Relaxed structures: MgZn3O4

Biaxial strain was applied to MgZn3O4 in the (10-10) plane. Positive strain is tensile. Indices refer to the conventional cell of the ordered crystal (R3m). On the cubic axes of the simpler crystal in which Mg and Zn aren't told apart, (10-10) is of the type {211}. The atoms and the rest of the lattice relaxed, so that the only stress is the imposed one.

MgZn3O4 (R3m), -0.5% biaxial strain in the (10-10) plane, relaxed in PBE (VASP):
{"group": "Cm", "cell": {"a": 5.695, "b": 3.255, "c": 10.753, "beta": 99.81}, "sites": [["Mg", "2a", 0.2496, 0.5, 0.2476], ["O", "2a", 0.0621, 0.5, 0.6877], ["O", "2a", 0.0631, 0, 0.1904], ["O", "2a", 0.3115, 0.5, 0.4351], ["O", "2a", 0.3123, 0, 0.9387], ["Zn", "2a", 0.0002, 0.5, 0.4991], ["Zn", "2a", 0.0009, 0, 0.0017], ["Zn", "2a", 0.2503, 0, 0.7498]]}

MgZn3O4 (R3m), -1% biaxial strain in the (10-10) plane, relaxed in PBE (VASP):
{"group": "Cm", "cell": {"a": 5.725, "b": 3.238, "c": 10.691, "beta": 99.57}, "sites": [["Mg", "2a", 0.2499, 0.5, 0.2474], ["O", "2a", 0.0618, 0.5, 0.688], ["O", "2a", 0.0627, 0, 0.1907], ["O", "2a", 0.3113, 0.5, 0.4354], ["O", "2a", 0.3118, 0, 0.9389], ["Zn", "2a", 0.0007, 0.5, 0.4987], ["Zn", "2a", 0.001, 0, 0.0014], ["Zn", "2a", 0.2507, 0, 0.7494]]}

MgZn3O4 (R3m), -1.5% biaxial strain in the (10-10) plane, relaxed in PBE (VASP):
{"group": "Cm", "cell": {"a": 5.754, "b": 3.222, "c": 10.629, "beta": 99.35}, "sites": [["Mg", "2a", 0.2502, 0.5, 0.2471], ["O", "2a", 0.0614, 0.5, 0.6883], ["O", "2a", 0.0624, 0, 0.191], ["O", "2a", 0.3111, 0.5, 0.4357], ["O", "2a", 0.3113, 0, 0.9392], ["Zn", "2a", 0.0013, 0, 0.0011], ["Zn", "2a", 0.0013, 0.5, 0.4984], ["Zn", "2a", 0.2511, 0, 0.7491]]}

MgZn3O4 (R3m), -1.5% biaxial strain in the (10-10) plane, other dimensions held, relaxed in PBE (VASP):
{"group": "Cm", "cell": {"a": 5.666, "b": 3.222, "c": 10.658, "beta": 100.21}, "sites": [["Mg", "2a", 0.2503, 0.5, 0.2475], ["O", "2a", 0.0614, 0.5, 0.6878], ["O", "2a", 0.0626, 0, 0.1908], ["O", "2a", 0.3109, 0.5, 0.4352], ["O", "2a", 0.3113, 0, 0.9388], ["Zn", "2a", 0.0011, 0.5, 0.4987], ["Zn", "2a", 0.0013, 0, 0.0017], ["Zn", "2a", 0.2511, 0, 0.7496]]}
